Relaxed structures: Cd4HgS5

The Cd and Hg atoms of Cd4HgS5 were arranged in different patterns on the sites that they share. All patterns used one cell of 20 atoms with 10 of these sites, and the atoms and the lattice relaxed.

Cd4HgS5 (P3m1), P3m1 order with 20% unlike pairs, relaxed in PBEsol (VASP):
{"group": "P3m1", "cell": {"a": 4.138, "c": 33.657}, "sites": [["Cd", "1a", 0, 0, 0.1013], ["Cd", "1a", 0, 0, 0.3005], ["Cd", "1a", 0, 0, 0.4999], ["Cd", "1a", 0, 0, 0.6993], ["Cd", "1a", 0, 0, 0.9003], ["Cd", "1b", "1/3", "2/3", 0.2008], ["Cd", "1b", "1/3", "2/3", 0.4002], ["Cd", "1b", "1/3", "2/3", 0.5996], ["Hg", "1b", "1/3", "2/3", 0.0003], ["Hg", "1b", "1/3", "2/3", 0.7993], ["S", "1a", 0, 0, 0.026], ["S", "1a", 0, 0, 0.2253], ["S", "1a", 0, 0, 0.4247], ["S", "1a", 0, 0, 0.6241], ["S", "1a", 0, 0, 0.825], ["S", "1b", "1/3", "2/3", 0.1256], ["S", "1b", "1/3", "2/3", 0.325], ["S", "1b", "1/3", "2/3", 0.5244], ["S", "1b", "1/3", "2/3", 0.7236], ["S", "1b", "1/3", "2/3", 0.9246]]}

Cd4HgS5 (P3m1), P3m1 order with 10% unlike pairs, relaxed in PBEsol (VASP):
{"group": "P3m1", "cell": {"a": 4.138, "c": 33.661}, "sites": [["Cd", "1a", 0, 0, 0.1026], ["Cd", "1a", 0, 0, 0.3019], ["Cd", "1a", 0, 0, 0.5012], ["Cd", "1a", 0, 0, 0.7004], ["Cd", "1b", "1/3", "2/3", 0.2022], ["Cd", "1b", "1/3", "2/3", 0.4015], ["Cd", "1b", "1/3", "2/3", 0.6008], ["Cd", "1b", "1/3", "2/3", 0.8002], ["Hg", "1a", 0, 0, 0.9003], ["Hg", "1b", "1/3", "2/3", 0.0018], ["S", "1a", 0, 0, 0.0274], ["S", "1a", 0, 0, 0.2267], ["S", "1a", 0, 0, 0.426], ["S", "1a", 0, 0, 0.6252], ["S", "1a", 0, 0, 0.8245], ["S", "1b", "1/3", "2/3", 0.127], ["S", "1b", "1/3", "2/3", 0.3264], ["S", "1b", "1/3", "2/3", 0.5256], ["S", "1b", "1/3", "2/3", 0.7249], ["S", "1b", "1/3", "2/3", 0.9261]]}
